Relaxed structures: Ag2HgSnS2Se2

The amount of As in Ag2HgSnS2Se2 was varied, by putting it in place of one S atom in cells of 32 and 16 atoms. In each cell the atoms and the lattice relaxed.

Ag2HgSnS2Se2 (Fmm2), relaxed in LDA (CP2K):
{"group": "Fmm2", "cell": {"a": 8.108, "b": 8.325, "c": 11.787}, "sites": [["Ag", "8b", 0.25, 0.25, 0.0006], ["Hg", "4a", 0, 0, 0.2335], ["S", "8d", 0.2385, 0, 0.6107], ["Se", "8c", 0, 0.2433, 0.8645], ["Sn", "4a", 0, 0, 0.7355]]}

As substituting for S in Ag2HgSnS2Se2 (Fmm2), 12.5% As, relaxed in r2SCAN (our DFT code):
32
Lattice="0 8.3951 0 8.2999 4.1975 6.1004 8.2758 -4.1975 -6.0669" pbc="T T T"
Se 8.193 -2.111 -4.401
Se 8.193 2.111 -4.401
Hg 4.168 4.198 -2.873
Sn 8.259 4.198 -2.944
Sn 4.168 0 -2.801
Sn 12.392 0 -2.751
Hg 8.563 0 -2.687
S 10.297 4.198 -1.559
S 6.133 0 -1.408
S 14.43 0 -1.378
S 1.98 4.198 -1.408
S 6.341 4.198 -1.425
S 2.204 0 -1.334
As 10.464 0 -1.007
Ag 6.205 2.094 -0.028
Ag 14.438 2.097 0.015
Ag 6.205 6.301 -0.028
Ag 14.438 6.298 0.015
Ag 2.005 2.121 0.064
Ag 10.293 2.337 0.05
Ag 10.293 6.058 0.05
Ag 2.005 6.274 0.064
Se 4.151 2.231 1.641
Se 4.151 6.164 1.641
Se 8.239 2.059 1.711
Se 12.388 2.199 1.704
Se 12.388 6.196 1.704
Se 8.239 6.336 1.711
Hg 4.343 8.395 3.02
Sn 8.334 8.395 3.229
Hg 8.362 4.198 3.346
S 6.357 8.395 4.669

As substituting for S in Ag2HgSnS2Se2 (Fmm2), 12.5% As, relaxed in PBEsol (our DFT code):
32
Lattice="0 8.3547 0 8.2468 4.1773 5.971 8.2305 -4.1773 -5.9486" pbc="T T T"
Se 8.16 -2.085 -4.357
Se 8.16 2.085 -4.357
Sn 8.216 4.177 -2.89
Hg 4.127 4.177 -2.807
Sn 4.142 0 -2.747
Hg 8.48 0 -2.651
Sn 12.303 0 -2.711
S 10.254 4.177 -1.48
S 6.126 0 -1.353
S 6.284 4.177 -1.368
S 2.168 0 -1.274
S 14.351 0 -1.328
S 1.986 4.177 -1.339
S 14.517 4.177 -1.344
As 10.375 0 -0.965
Ag 6.17 2.087 -0.052
Ag 6.17 6.267 -0.052
Ag 14.37 2.089 -0.016
Ag 14.37 6.266 -0.016
Ag 2.016 2.109 0.053
Ag 10.242 2.314 0.073
Ag 10.242 6.041 0.073
Ag 2.016 6.246 0.053
Se 8.179 2.071 1.638
Se 4.137 2.194 1.572
Se 12.337 2.168 1.626
Se 4.137 6.161 1.572
Se 12.337 6.187 1.626
Se 8.179 6.284 1.638
Hg 4.256 8.355 3.004
Sn 8.275 8.355 3.158
Hg 8.298 4.177 3.276

As substituting for S in Ag2HgSnS2Se2 (Fmm2), 12.5% As, relaxed in r2SCAN+rVV10 (our DFT code):
32
Lattice="0 8.3333 0 8.2602 4.1666 6.0586 8.2261 -4.1666 -6.0117" pbc="T T T"
Se 8.103 -2.073 -4.362
Se 8.103 2.073 -4.362
Hg 4.214 4.167 -2.854
Sn 8.233 4.167 -2.932
Sn 4.171 0 -2.774
Hg 8.582 0 -2.655
Sn 12.345 0 -2.696
S 10.284 4.167 -1.591
S 6.139 0 -1.4
S 14.393 0 -1.356
S 2.01 4.167 -1.407
S 6.334 4.167 -1.392
S 2.23 0 -1.277
As 10.435 0 -0.938
Ag 6.134 2.07 -0.021
Ag 14.301 2.077 0.026
Ag 10.177 2.362 0.045
Ag 10.177 5.972 0.045
Ag 6.134 6.263 -0.021
Ag 14.301 6.256 0.026
Ag 1.946 2.127 0.071
Ag 1.946 6.207 0.071
Se 4.099 2.221 1.627
Se 4.099 6.112 1.627
Se 8.165 2.058 1.704
Se 12.276 2.181 1.692
Se 12.276 6.152 1.692
Se 8.165 6.275 1.704
Hg 4.418 8.333 2.969
Sn 8.327 8.333 3.205
Hg 8.398 4.167 3.352
S 6.355 8.333 4.651

As substituting for S in Ag2HgSnS2Se2 (Fmm2), 12.5% As, relaxed in HSE06 (our DFT code):
32
Lattice="0 8.3715 0 8.3107 4.1857 6.1476 8.2983 -4.1857 -6.1298" pbc="T T T"
Se 8.237 -2.122 -4.428
Se 8.237 2.122 -4.428
Sn 8.264 4.186 -2.954
Hg 4.144 4.186 -2.906
Sn 4.165 0 -2.841
Sn 12.426 0 -2.793
Hg 8.52 0 -2.748
S 10.299 4.186 -1.576
S 6.335 4.186 -1.472
S 2.193 0 -1.409
S 6.123 0 -1.449
S 14.46 0 -1.434
S 1.975 4.186 -1.443
As 10.459 0 -1.092
Ag 6.216 2.089 -0.016
Ag 14.496 2.086 0.016
Ag 6.216 6.283 -0.016
Ag 14.496 6.286 0.016
Ag 2.031 2.096 0.067
Ag 10.34 2.327 0.068
Ag 10.34 6.045 0.068
Ag 2.031 6.275 0.067
Se 8.268 2.037 1.725
Se 4.161 2.218 1.685
Se 12.432 2.19 1.72
Se 4.161 6.153 1.685
Se 12.432 6.182 1.72
Se 8.268 6.335 1.725
Hg 4.339 8.371 3.07
Hg 8.346 4.186 3.326
Sn 8.344 8.371 3.254
S 6.372 8.371 4.682

As substituting for S in Ag2HgSnS2Se2 (Fmm2), 12.5% As, relaxed in LDA (CP2K):
32
Lattice="0 8.2795 0 8.176 4.1398 5.9128 8.1643 -4.1398 -5.8968" pbc="T T T"
Se 8.098 -2.076 -4.326
Se 8.098 2.076 -4.326
Sn 8.151 4.14 -2.865
Hg 4.092 4.14 -2.775
Sn 4.11 0 -2.729
Sn 12.202 0 -2.705
Hg 8.385 0 -2.644
S 10.166 4.14 -1.461
S 6.24 4.14 -1.353
S 2.157 0 -1.266
S 6.073 0 -1.345
S 14.223 0 -1.322
S 1.965 4.14 -1.323
S 14.401 4.14 -1.332
As 10.294 0 -0.989
Ag 2.004 2.087 0.049
Ag 6.119 2.068 -0.047
Ag 14.253 2.069 -0.017
Ag 2.004 6.193 0.049
Ag 6.119 6.211 -0.047
Ag 14.253 6.211 -0.017
Ag 10.161 2.28 0.076
Ag 10.161 6 0.076
Se 8.109 2.049 1.621
Se 12.239 2.149 1.607
Se 4.102 2.17 1.552
Se 4.102 6.109 1.552
Se 12.239 6.131 1.607
Se 8.109 6.231 1.621
Hg 4.205 8.28 2.997
Sn 8.202 8.28 3.125
Hg 8.223 4.14 3.242

As substituting for S in Ag2HgSnS2Se2 (Fmm2), 25% As, spin-polarized, relaxed in r2SCAN (our DFT code):
16
Lattice="-0.0228 -4.1553 -6.0413 0.0228 -4.1553 6.0413 -8.4331 0 -0.032" pbc="T T T"
Hg -3.939 -4.155 -3.115
Sn -8.423 -4.155 -2.956
S -6.368 -4.155 -1.622
S -1.952 -4.155 -1.455
Ag -2.2 -6.261 -0.044
Ag -2.2 -2.05 -0.044
Ag -6.474 -5.963 0.064
Ag -6.474 -2.348 0.064
Se -4.27 -6.077 1.6
Se -4.27 -2.234 1.6
Se -0.134 -6.22 1.662
Se -0.134 -2.09 1.662
Sn -4.202 -4.155 3.333
Hg -8.076 -4.155 3.378
S -2.119 -4.155 4.568
As -6.177 -4.155 5.05

As substituting for S in Ag2HgSnS2Se2 (Fmm2), 25% As, spin-polarized, relaxed in PBEsol (our DFT code):
16
Lattice="-0.0145 -4.1518 -5.9378 0.0145 -4.1518 5.9378 -8.332 0 -0.0201" pbc="T T T"
Hg -4.051 -4.152 -2.981
Sn -0.013 -4.152 -2.884
S -6.299 -4.152 -1.519
S -1.983 -4.152 -1.411
Ag -2.128 -6.245 -0.081
Ag -2.128 -2.059 -0.081
Ag -6.34 -5.987 0.104
Ag -6.34 -2.317 0.104
Se -4.166 -6.098 1.539
Se -4.166 -2.206 1.539
Se -0.12 -6.194 1.598
Se -0.12 -2.11 1.598
Hg -8.038 -4.152 3.326
Sn -4.178 -4.152 3.259
S -2.088 -4.152 4.524
As -6.132 -4.152 4.986

As substituting for S in Ag2HgSnS2Se2 (Fmm2), 25% As, spin-polarized, relaxed in r2SCAN+rVV10 (our DFT code):
16
Lattice="-0.0244 -4.1162 -5.9831 0.0244 -4.1162 5.9831 -8.3939 0 -0.0339" pbc="T T T"
Hg -3.829 -4.116 -3.107
Sn -8.352 -4.116 -2.947
S -6.283 -4.116 -1.657
S -1.904 -4.116 -1.427
Ag -2.243 -6.209 -0.038
Ag -2.243 -2.023 -0.038
Ag -6.495 -5.862 0.053
Ag -6.495 -2.371 0.053
Se -0.167 -6.137 1.642
Se -4.291 -6.017 1.582
Se -4.291 -2.216 1.582
Se -0.167 -2.095 1.642
Sn -4.168 -4.116 3.325
Hg -7.977 -4.116 3.353
S -2.069 -4.116 4.516
As -6.122 -4.116 5.059

As substituting for S in Ag2HgSnS2Se2 (Fmm2), 25% As, spin-polarized, relaxed in LDA (CP2K):
16
Lattice="-0.0116 -4.1185 -5.8983 0.0116 -4.1185 5.8983 -8.2414 0 -0.0162" pbc="T T T"
Hg -4.03 -4.119 -2.927
Sn -0.014 -4.119 -2.863
S -6.238 -4.119 -1.489
S -1.958 -4.119 -1.391
Ag -2.103 -6.195 -0.075
Ag -2.103 -2.042 -0.075
Ag -6.262 -5.958 0.105
Ag -6.262 -2.279 0.105
Se -4.115 -6.057 1.533
Se -4.115 -2.18 1.533
Se -0.116 -6.154 1.585
Se -0.116 -2.083 1.585
Sn -4.129 -4.119 3.22
Hg -7.976 -4.119 3.291
S -2.071 -4.119 4.497
As -6.056 -4.119 4.921
